Crystal record: SnC2O6 (C222)

This crystal was derived from SiO2 (P6422) by replacing 33.3% of the Si by Sn in an ordered pattern, then replacing Si by C.

Structure relaxed by PBEsol in the program VASP. Also run on that structure: TPSS (VASP).

Computing times, on virtual CPUs of a shared server
Method | k-points | One run
PBEsol (VASP) | 5×5×4 | 64 s on 1 CPU
TPSS (VASP) | 5×5×4 | 5.4 min on 1 CPU
One run is the wall time to compute the 9-atom cell from scratch, at fixed geometry with those k-points, plus any analysis of its bands, orbitals and charges, which differs between methods.

A machine-learned potential finds that this structure, once disturbed, distorts and gains at least 288 meV per atom. The formation energy's elemental references include diamond-cubic C.

The crystal is orthorhombic (C222). Its primitive cell in POSCAR format:
SnC2O6
1.0
4.9456 0.2929 0
-2.2191 3.8436 0
0 0 5.5133
O Sn C
6 1 2
Direct
0.5802 0.7901 0.8333
0.7579 0.6135 0.5517
0.7579 0.1445 0.1149
0.4198 0.2099 0.8333
0.2421 0.3865 0.5517
0.2421 0.8555 0.1149
0 0.5 0.3333
0.5 0.5 0.6893
0.5 0 0.9774

Sn has 4 O at 1.92 Å; C has 4 O at 1.37 to 1.41 Å.

Property | PBEsol | TPSS
Band gap (eV) | 2.33 | 2.55
Formation energy (eV/atom) | −0.918 | n/a
Volume per atom (Å³) | 12.04 | n/a
Harmonic-mean electron mass (m_e) | 0.647 | n/a
Harmonic-mean hole mass (m_e) | 2.29 | n/a

In PBEsol the gap is direct; the valence edge is mainly O p; the conduction edge is mainly Sn s and O s. The machine-learned potential MACE-MPA-0+D3(BJ) has no result, as it relaxes the crystal to another structure.